Computed properties of HfZrNb4N2 (P4mm)

This crystal was derived from HfNb2N (P4/nmm) by making a 1 + 1 superlattice of Hf and Zr (100) planes (on the ordered crystal's own axes).

How was it computed?
Our DFT code relaxed the cell in r2SCAN, with our DFT code's soft PAW datasets, plane waves to 500 eV, Gaussian smearing of 0.1 eV. A copy was also relaxed with the hybrid HSE06 (our DFT code), PBEsol (our DFT code) and the machine-learned potential PET-OMAD-S.

Computing times, on virtual CPUs of a shared AMD EPYC server
Method | k-points | One run
r2SCAN (our DFT code) | 12×12×4 | 99 s on 1 CPU
r2SCAN (VASP) | 12×12×4 | not given
PBEsol (our DFT code) | 12×12×4 | 59 s on 1 CPU
MS-PBEl (VASP) | 12×12×4 | not given
r2SCAN+SOC (our DFT code) | 12×12×4 | 2.1 min on 2 CPUs
HSE06 (our DFT code) | 11×11×4 | 63 s on 8 CPUs
PET-OMAD-S | n/a | under 1 s on 1 CPU
One run is the wall time to compute the 8-atom cell from scratch, at fixed geometry with those k-points, plus any analysis of its bands, orbitals and charges, which differs between methods.

HSE06 tends to make a metal's bands too wide and its moments too large, so a GGA is often nearer to measurement. The density of states is a broadened average over interpolated bands, and can be 20% or more from the value at the Fermi level itself.

Where are the atoms?
{"space_group": "P4mm (No. 99)", "abc_angstrom": [3.297, 3.297, 11.21], "angles": [90, 90, 90], "sites": [["N", "1a", 0, 0, 0.9035], ["N", "1b", 0.5, 0.5, 0.0942], ["Nb", "1a", 0, 0, 0.426], ["Nb", "1b", 0.5, 0.5, 0.575], ["Nb", "1a", 0, 0, 0.7124], ["Nb", "1b", 0.5, 0.5, 0.2868], ["Zr", "1a", 0, 0, 0.1013], ["Hf", "1b", 0.5, 0.5, 0.9009]]}

What is known of its stability?
At 0 K, PET-OMAD-S finds no imaginary vibration in a supercell of 32 atoms.

What does the calculation predict?
Property | Method and value
Formation energy (eV/atom) | r2SCAN gives −0.913, HSE06 gives −0.875, PBEsol gives −0.906, PET-OMAD-S gives −0.934
Volume per atom (Å³) | r2SCAN gives 15.24, HSE06 gives 15.11, PBEsol gives 14.87, PET-OMAD-S gives 14.82
Bulk modulus (GPa) | PET-OMAD-S gives 177
Density of states within 0.4 eV of E_F (states/eV per atom) | r2SCAN gives 0.78, HSE06 gives 0.58, PBEsol gives 0.79

It has no band gap in r2SCAN, and the states at the Fermi level are mainly Nb d. It has none in HSE06 either.